Relaxed structures: VRu3

In VRu3, a fraction x of the V atoms was replaced by Mo. Every composition used one cell of 16 atoms with 4 of these sites, and the atoms and the lattice relaxed.

VRu3 (Cmcm), relaxed in PBEsol:
{"group": "Cmcm", "cell": {"a": 5.394, "b": 9.319, "c": 4.213}, "sites": [["Ru", "4c", 0, 0.1692, 0.25], ["Ru", "8g", 0.2464, 0.4149, 0.25], ["V", "4c", 0, 0.3344, 0.75]]}

VRu3 (Cmcm), relaxed in r2SCAN:
{"group": "Cmcm", "cell": {"a": 5.432, "b": 9.373, "c": 4.22}, "sites": [["Ru", "4c", 0, 0.1695, 0.25], ["Ru", "8g", 0.2461, 0.4146, 0.25], ["V", "4c", 0, 0.3349, 0.75]]}

V3MoRu12 (Imm2), relaxed in r2SCAN:
{"group": "Imm2", "cell": {"a": 5.43, "b": 8.542, "c": 9.38}, "sites": [["Mo", "2a", 0, 0, 0.667], ["Ru", "2a", 0, 0, 0.1727], ["Ru", "2b", 0, 0.5, 0.1669], ["Ru", "4c", 0.2415, 0, 0.4122], ["Ru", "4c", 0.2494, 0.5, 0.4161], ["Ru", "4d", 0, 0.2579, 0.8321], ["Ru", "8e", 0.2493, 0.2515, 0.5841], ["V", "2b", 0, 0.5, 0.6646], ["V", "4d", 0, 0.2691, 0.3358]]}

VMoRu6 (Amm2), relaxed in PBEsol:
{"group": "Amm2", "cell": {"a": 4.272, "b": 5.411, "c": 9.362}, "sites": [["Mo", "2b", 0.5, 0, 0.3339], ["Ru", "2a", 0, 0, 0.1657], ["Ru", "2b", 0.5, 0, 0.8302], ["Ru", "4d", 0, 0.2483, 0.917], ["Ru", "4e", 0.5, 0.2458, 0.5851], ["V", "2a", 0, 0, 0.666]]}

VMo3Ru12 (Imm2), relaxed in r2SCAN:
{"group": "Imm2", "cell": {"a": 5.454, "b": 8.614, "c": 9.43}, "sites": [["Mo", "2b", 0, 0.5, 0.6657], ["Mo", "4d", 0, 0.2495, 0.3339], ["Ru", "2a", 0, 0, 0.1658], ["Ru", "2b", 0, 0.5, 0.1667], ["Ru", "4c", 0.2479, 0, 0.9155], ["Ru", "4c", 0.2498, 0, 0.4176], ["Ru", "4d", 0, 0.2489, 0.8317], ["Ru", "8e", 0.2481, 0.2484, 0.5843], ["V", "2a", 0, 0, 0.667]]}

MoRu3 (Cmcm), relaxed in PBEsol:
{"group": "Cmcm", "cell": {"a": 5.443, "b": 9.402, "c": 4.31}, "sites": [["Mo", "4c", 0, 0.3342, 0.75], ["Ru", "4c", 0, 0.1664, 0.25], ["Ru", "8g", 0.2495, 0.0836, 0.75]]}

MoRu3 (Cmcm), relaxed in r2SCAN:
{"group": "Cmcm", "cell": {"a": 5.466, "b": 9.455, "c": 4.325}, "sites": [["Mo", "4c", 0, 0.3338, 0.75], ["Ru", "4c", 0, 0.1667, 0.25], ["Ru", "8g", 0.2497, 0.0835, 0.75]]}
